Relaxed structures: Y8SiSe3S4

One point defect at a time was put into Y8SiSe3S4: S vacancy (site 1 of 2); S vacancy (site 2 of 2); Y interstitial. The perfect cell has 32 atoms. Its lattice was held, and the atoms relaxed.

Y8SiSe3S4 (R-3m), relaxed in r2SCAN+D3(BJ)-ATM:
{"group": "R-3m", "cell": {"a": 7.981, "c": 19.523}, "sites": [["S", "3b", 0, 0, 0.5], ["S", "9d", 0, 0.5, 0.5], ["Se", "9e", 0, 0.5, 0], ["Si", "3a", 0, 0, 0], ["Y", "6c", 0, 0, 0.2424], ["Y", "18h", 0.0126, 0.5063, 0.753]]}

A neutral S vacancy (site 1 of 2) in Y8SiSe3S4 (R-3m), 32-atom cell, relaxed in r2SCAN:
{"group": "R-3m", "cell": {"a": 8.013, "c": 39.196}, "sites": [["S", "3b", 0, 0, 0.5], ["S", "9d", 0, 0.5, 0.5], ["S", "9e", 0, 0.5, 0], ["Se", "18h", 0.0006, 0.5003, 0.7499], ["Si", "6c", 0, 0, 0.2507], ["Y", "6c", 0, 0, 0.1286], ["Y", "6c", 0, 0, 0.3712], ["Y", "18h", 0.0121, 0.506, 0.8739], ["Y", "18h", 0.0127, 0.5064, 0.3736]]}

A neutral S vacancy (site 1 of 2) in Y8SiSe3S4 (R-3m), 32-atom cell, relaxed in PBEsol:
{"group": "R-3m", "cell": {"a": 7.903, "c": 38.772}, "sites": [["S", "3a", 0, 0, 0], ["S", "9d", 0, 0.5, 0.5], ["S", "9e", 0, 0.5, 0], ["Se", "18h", 0.0007, 0.5004, 0.2499], ["Si", "6c", 0, 0, 0.2495], ["Y", "6c", 0, 0, 0.1287], ["Y", "6c", 0, 0, 0.3715], ["Y", "18h", 0.0088, 0.5044, 0.3735], ["Y", "18h", 0.0115, 0.5058, 0.8735]]}

A neutral S vacancy (site 1 of 2) in Y8SiSe3S4 (R-3m), 32-atom cell, relaxed in r2SCAN+D3(BJ)-ATM:
{"group": "R-3m", "cell": {"a": 7.981, "c": 39.046}, "sites": [["S", "3a", 0, 0, 0], ["S", "9d", 0, 0.5, 0.5], ["S", "9e", 0, 0.5, 0], ["Se", "18h", 0.0006, 0.5003, 0.2499], ["Si", "6c", 0, 0, 0.2493], ["Y", "6c", 0, 0, 0.1288], ["Y", "6c", 0, 0, 0.3715], ["Y", "18h", 0.0117, 0.5058, 0.3739], ["Y", "18h", 0.0118, 0.5059, 0.8735]]}

A neutral S vacancy (site 2 of 2) in Y8SiSe3S4 (R-3m), 32-atom cell, relaxed in r2SCAN:
{"group": "C2/m", "cell": {"a": 13.879, "b": 8.013, "c": 13.86, "beta": 109.5}, "sites": [["S", "2b", 0, 0.5, 0], ["S", "2c", 0, 0, 0.5], ["S", "2d", 0, 0.5, 0.5], ["S", "4e", 0.25, 0.25, 0], ["S", "4f", 0.25, 0.25, 0.5], ["Se", "4i", 0.2485, 0.5, 0.2475], ["Se", "8j", 0.0004, 0.2499, 0.7501], ["Si", "4i", 0.2483, 0, 0.2483], ["Y", "4i", 0.1279, 0.5, 0.3838], ["Y", "4i", 0.1301, 0, 0.8843], ["Y", "4i", 0.1325, 0, 0.3779], ["Y", "4i", 0.133, 0.5, 0.8806], ["Y", "8j", 0.1253, 0.2436, 0.1196], ["Y", "8j", 0.1274, 0.2593, 0.623]]}

A neutral S vacancy (site 2 of 2) in Y8SiSe3S4 (R-3m), 32-atom cell, relaxed in PBEsol:
{"group": "C2/m", "cell": {"a": 13.688, "b": 7.903, "c": 13.706, "beta": 109.45}, "sites": [["S", "2b", 0, 0.5, 0], ["S", "2c", 0, 0, 0.5], ["S", "2d", 0, 0.5, 0.5], ["S", "4e", 0.25, 0.25, 0], ["S", "4f", 0.25, 0.25, 0.5], ["Se", "4i", 0.2487, 0.5, 0.2478], ["Se", "8j", 0.0003, 0.2497, 0.7505], ["Si", "4i", 0.2487, 0, 0.2486], ["Y", "4i", 0.1279, 0.5, 0.3834], ["Y", "4i", 0.1307, 0, 0.8834], ["Y", "4i", 0.1316, 0, 0.3793], ["Y", "4i", 0.1319, 0.5, 0.8815], ["Y", "8j", 0.1254, 0.2459, 0.1197], ["Y", "8j", 0.126, 0.2569, 0.6217]]}

A neutral S vacancy (site 2 of 2) in Y8SiSe3S4 (R-3m), 32-atom cell, relaxed in r2SCAN+D3(BJ)-ATM:
{"group": "C2/m", "cell": {"a": 13.823, "b": 7.981, "c": 13.807, "beta": 109.5}, "sites": [["S", "2a", 0, 0, 0], ["S", "2b", 0, 0.5, 0], ["S", "2c", 0, 0, 0.5], ["S", "4e", 0.25, 0.25, 0], ["S", "4f", 0.25, 0.25, 0.5], ["Se", "4i", 0.2485, 0, 0.7473], ["Se", "8j", 0.0003, 0.2501, 0.2501], ["Si", "4i", 0.2484, 0.5, 0.7484], ["Y", "4i", 0.1279, 0, 0.8836], ["Y", "4i", 0.1298, 0.5, 0.3843], ["Y", "4i", 0.1322, 0.5, 0.878], ["Y", "4i", 0.1328, 0, 0.3806], ["Y", "8j", 0.1249, 0.2566, 0.6194], ["Y", "8j", 0.1273, 0.2412, 0.1229]]}

A neutral Y interstitial in Y8SiSe3S4 (R-3m), 32-atom cell, relaxed in r2SCAN:
33
Lattice="-4.0064 6.9393 0 4.0064 6.9393 0 0 -4.6262 -13.0653" pbc="T T T"
Se -2.025 5.697 -13.063
Se 2.025 5.697 -13.063
Si 0 9.152 -13.021
Y 0 4.354 -11.545
Y 0 -2.481 -11.398
Y -2.134 1.076 -11.303
Y 2.134 1.076 -11.303
S 0 6.45 -10.062
S -1.897 3.39 -9.927
S 1.897 3.39 -9.927
S 0 -0.006 -9.845
Y 0 9.87 -8.395
Y -2.223 5.504 -8.301
Y 2.223 5.504 -8.301
Y 0 2.329 -8.2
Y 0 7.348 -7.705
Si 0 4.701 -6.58
Se -1.847 1.098 -6.305
Se 1.847 1.098 -6.305
Se 0 11.578 -6.24
Y -1.871 3.491 -4.767
Y 1.871 3.491 -4.767
Y 0 -0.078 -4.534
Y 0 6.768 -4.545
S 0 2.233 -3.167
S 0 9.19 -3.189
S -2.021 5.676 -3.137
S 2.021 5.676 -3.137
Y 0 4.51 -1.754
Y -2.066 7.951 -1.618
Y 2.066 7.951 -1.618
Y 0 11.548 -1.616
Se 0 6.684 -0.005

A neutral Y interstitial in Y8SiSe3S4 (R-3m), 32-atom cell, relaxed in PBEsol:
33
Lattice="-3.9514 6.8441 0 3.9514 6.8441 0 0 -4.5627 -12.924" pbc="T T T"
Se -1.993 5.618 -12.919
Se 1.993 5.618 -12.919
Si 0 9.03 -12.889
Y 0 4.311 -11.407
Y 0 -2.425 -11.272
Y -2.078 1.05 -11.198
Y 2.078 1.05 -11.198
S 0 6.401 -9.926
S -1.885 3.335 -9.827
S 1.885 3.335 -9.827
S 0 -0.014 -9.743
Y 0 9.736 -8.299
Y -2.172 5.438 -8.234
Y 2.172 5.438 -8.234
Y 0 2.285 -8.141
Y 0 7.252 -7.569
Si 0 4.63 -6.494
Se -1.786 1.062 -6.241
Se 1.786 1.062 -6.241
Se 0 11.447 -6.198
Y -1.877 3.421 -4.708
Y 1.877 3.421 -4.708
Y 0 -0.086 -4.452
Y 0 6.696 -4.479
S 0 9.074 -3.16
S 0 2.212 -3.134
S -1.982 5.585 -3.095
S 1.982 5.585 -3.095
Y 0 4.44 -1.714
Y -2.018 7.857 -1.618
Y 2.018 7.857 -1.618
Y 0 11.367 -1.607
Se 0 6.606 -0.005

A neutral Y interstitial in Y8SiSe3S4 (R-3m), 32-atom cell, relaxed in r2SCAN+D3(BJ)-ATM:
33
Lattice="-3.9904 6.9116 0 3.9904 6.9116 0 0 -4.6078 -13.0154" pbc="T T T"
Se -2.017 5.675 -13.012
Se 2.017 5.675 -13.012
Si 0 9.118 -12.972
Y 0 4.338 -11.505
Y 0 -2.466 -11.351
Y -2.122 1.071 -11.261
Y 2.122 1.071 -11.261
S 0 6.428 -10.024
S -1.89 3.378 -9.889
S 1.89 3.378 -9.889
S 0 -0.006 -9.809
Y 0 9.826 -8.359
Y -2.213 5.487 -8.267
Y 2.213 5.487 -8.267
Y 0 2.316 -8.172
Y 0 7.319 -7.673
Si 0 4.678 -6.552
Se -1.835 1.091 -6.284
Se 1.835 1.091 -6.284
Se 0 11.533 -6.217
Y -1.869 3.472 -4.747
Y 1.869 3.472 -4.747
Y 0 -0.079 -4.513
Y 0 6.745 -4.531
S 0 2.225 -3.155
S 0 9.156 -3.178
S -2.011 5.652 -3.125
S 2.011 5.652 -3.125
Y 0 4.49 -1.744
Y -2.053 7.922 -1.614
Y 2.053 7.922 -1.614
Y 0 11.499 -1.61
Se 0 6.657 -0.005
